Relaxed structures: ZrPt

In ZrPt, every Zr atom was replaced by La or Hf. Each began in the structure of ZrPt, and the atoms and the lattice relaxed within its symmetry.

ZrPt (Cmcm), relaxed in PBE (Quantum ESPRESSO):
{"group": "Cmcm", "cell": {"a": 3.443, "b": 10.424, "c": 4.32}, "sites": [["Pt", "4c", 0, 0.4083, 0.75], ["Zr", "4c", 0, 0.1416, 0.75]]}

HfPt (Cmcm), relaxed in PBEsol (VASP):
{"group": "Cmcm", "cell": {"a": 3.339, "b": 10.234, "c": 4.261}, "sites": [["Hf", "4c", 0, 0.1425, 0.75], ["Pt", "4c", 0, 0.4081, 0.75]]}

HfPt (Cmcm), relaxed in PBE (Quantum ESPRESSO):
{"group": "Cmcm", "cell": {"a": 3.394, "b": 10.362, "c": 4.313}, "sites": [["Hf", "4c", 0, 0.1426, 0.75], ["Pt", "4c", 0, 0.4078, 0.75]]}
